Relaxed structures: Sn4S5

One point defect at a time was put into Sn4S5: S vacancy (5-fold site); Sn vacancy; H interstitial. The perfect cell has 36 atoms. Its lattice was held, and the atoms relaxed.

A neutral S vacancy (5-fold site) in Sn4S5 (I4/m), 36-atom cell, relaxed in r2SCAN:
35
Lattice="-8.8858 0 5.5812 -8.8858 0 -5.5812 0 -8.8858 5.5812" pbc="T T T"
S -8.442 -2.727 -2.789
S -11.699 -1.23 -2.793
Sn -9.639 -6.574 0
S -7.382 -5.38 0
S -10.614 -3.331 0
Sn -8.077 -2.638 0
S -13.944 -1.625 0
S -5.105 -1.471 0
Sn -11.478 -0.854 0
Sn -2.574 -0.778 0
Sn -12.553 -7.022 2.669
S -4.205 -4.487 2.654
Sn -1.865 -3.668 2.735
S -9.617 -6.047 2.788
Sn -16.046 -5.183 2.775
Sn -7.16 -5.183 2.807
Sn -10.75 -3.668 2.846
S -8.442 -2.727 2.789
Sn -14.207 -1.881 2.797
Sn -5.321 -1.881 2.784
S -11.699 -1.23 2.793
S -6.095 -7.931 2.914
Sn -3.667 -7.022 2.912
S -13.091 -4.487 2.927
S -17.191 -8.814 5.581
S -8.68 -8.847 5.581
Sn -14.828 -7.962 5.581
Sn -6.314 -8.016 5.581
S -4.045 -6.933 5.581
Sn -9.895 -6.532 5.581
S -7.457 -5.605 5.581
S -10.538 -3.35 5.581
Sn -8 -2.572 5.581
S -6.095 -7.931 8.249
S -9.617 -6.047 8.375

A neutral S vacancy (5-fold site) in Sn4S5 (I4/m), 36-atom cell, relaxed in PBEsol:
35
Lattice="-8.7951 0 5.5422 -8.7951 0 -5.5422 0 -8.7951 5.5422" pbc="T T T"
S -7.916 -2.71 -2.77
S -11.509 -0.907 -2.789
Sn -9.57 -6.299 0
S -7.153 -5.271 0
S -10.525 -3.258 0
Sn -7.957 -2.553 0
S -14.066 -1.762 0
S -5.206 -1.67 0
Sn -2.567 -0.863 0
Sn -11.345 -0.747 0
S -9.646 -6.017 2.732
S -4.388 -4.395 2.724
Sn -12.367 -6.99 2.779
Sn -3.572 -6.99 2.763
Sn -15.809 -5.244 2.782
Sn -7.014 -5.244 2.76
S -13.183 -4.395 2.818
Sn -10.643 -3.536 2.787
Sn -1.848 -3.536 2.755
S -7.916 -2.71 2.77
Sn -14.029 -1.841 2.762
Sn -5.234 -1.841 2.781
S -11.509 -0.907 2.789
S -6.074 -7.921 2.858
S -8.729 -8.792 5.542
S -17.35 -8.749 5.542
Sn -14.875 -7.985 5.542
Sn -6.222 -7.984 5.542
S -3.633 -7.094 5.542
Sn -9.783 -6.305 5.542
S -7.306 -5.422 5.542
S -10.49 -3.516 5.542
Sn -7.946 -2.592 5.542
S -6.074 -7.921 8.227
S -9.646 -6.017 8.352

A neutral Sn vacancy in Sn4S5 (I4/m), 36-atom cell, relaxed in r2SCAN:
35
Lattice="-8.8858 0 5.5812 -8.8858 0 -5.5812 0 -8.8858 5.5812" pbc="T T T"
S -11.656 -0.86 -2.758
S -7.988 -2.785 -2.741
Sn -9.67 -6.306 0
S -7.311 -5.148 0
S -10.584 -3.403 0
Sn -8.085 -2.589 0
S -5.578 -1.714 0
S -14 -1.512 0
Sn -2.636 -0.862 0
Sn -11.539 -0.783 0
S -0.234 -0.044 0
S -7.988 -2.785 2.741
Sn -14.177 -1.794 2.685
Sn -12.539 -7.046 2.823
Sn -3.654 -7.046 2.758
S -9.765 -6.116 2.841
Sn -15.915 -5.318 2.811
Sn -7.029 -5.318 2.77
S -13.315 -4.459 2.808
S -4.429 -4.459 2.774
Sn -10.73 -3.61 2.797
Sn -1.844 -3.61 2.784
S -11.656 -0.86 2.758
S -6.115 -8.049 2.949
Sn -5.291 -1.794 2.896
S -8.82 -8.867 5.581
Sn -6.291 -8.104 5.581
S -3.758 -7.349 5.581
S -12.204 -7.111 5.581
Sn -9.669 -6.322 5.581
S -7.087 -5.611 5.581
S -10.378 -3.714 5.581
Sn -8.02 -2.391 5.581
S -6.115 -8.049 8.214
S -9.765 -6.116 8.322

A neutral Sn vacancy in Sn4S5 (I4/m), 36-atom cell, relaxed in PBEsol:
35
Lattice="-8.7951 0 5.5422 -8.7951 0 -5.5422 0 -8.7951 5.5422" pbc="T T T"
S -7.891 -2.754 -2.763
S -11.52 -0.879 -2.797
Sn -9.589 -6.249 0
S -7.189 -5.209 0
S -10.465 -3.504 0
Sn -7.963 -2.616 0
S -5.377 -1.646 0
S -14.022 -1.498 0
Sn -2.608 -0.876 0
Sn -11.465 -0.803 0
S -0.214 -0.088 0
Sn -3.596 -6.969 2.733
S -4.395 -4.399 2.746
Sn -14.048 -1.786 2.678
Sn -12.391 -6.969 2.809
S -9.669 -6.066 2.8
Sn -15.754 -5.282 2.786
Sn -6.959 -5.282 2.756
S -13.19 -4.399 2.796
Sn -10.623 -3.561 2.768
Sn -1.828 -3.561 2.774
S -7.891 -2.754 2.763
S -11.52 -0.879 2.797
S -6.06 -7.939 2.923
Sn -5.253 -1.786 2.864
S -8.698 -8.719 5.542
Sn -6.21 -7.964 5.542
S -3.642 -7.219 5.542
S -12.137 -7.04 5.542
Sn -9.597 -6.243 5.542
S -6.983 -5.438 5.542
S -10.421 -3.523 5.542
Sn -7.916 -2.445 5.542
S -6.06 -7.939 8.162
S -9.669 -6.066 8.284

A neutral H interstitial in Sn4S5 (I4/m), 36-atom cell, relaxed in r2SCAN:
{"group": "I4", "cell": {"a": 12.566, "c": 11.162}, "sites": [["H", "2a", 0, 0, 0.6207], ["S", "2a", 0, 0, 0.0018], ["S", "2a", 0, 0, 0.4997], ["S", "4b", 0, 0.5, 0.2513], ["S", "8c", 0.1017, 0.7059, 0.0015], ["S", "8c", 0.1051, 0.2052, 0.2522], ["S", "8c", 0.1053, 0.2037, 0.7524], ["S", "8c", 0.1097, 0.7038, 0.5016], ["Sn", "8c", 0.0985, 0.6932, 0.7492], ["Sn", "8c", 0.0985, 0.6929, 0.2532], ["Sn", "8c", 0.1003, 0.1917, 0.0007], ["Sn", "8c", 0.1048, 0.2052, 0.5002]]}

A neutral H interstitial in Sn4S5 (I4/m), 36-atom cell, relaxed in PBEsol:
{"group": "I4", "cell": {"a": 12.438, "c": 11.084}, "sites": [["H", "2a", 0, 0, 0.6234], ["S", "2a", 0, 0, 0.0015], ["S", "2a", 0, 0, 0.5], ["S", "4b", 0, 0.5, 0.2513], ["S", "8c", 0.1003, 0.7046, 0.0014], ["S", "8c", 0.1041, 0.2039, 0.2519], ["S", "8c", 0.1042, 0.2025, 0.7516], ["S", "8c", 0.1078, 0.7035, 0.5015], ["Sn", "8c", 0.098, 0.6941, 0.7496], ["Sn", "8c", 0.0981, 0.6939, 0.2528], ["Sn", "8c", 0.1003, 0.1924, 0.001], ["Sn", "8c", 0.1033, 0.2055, 0.5005]]}
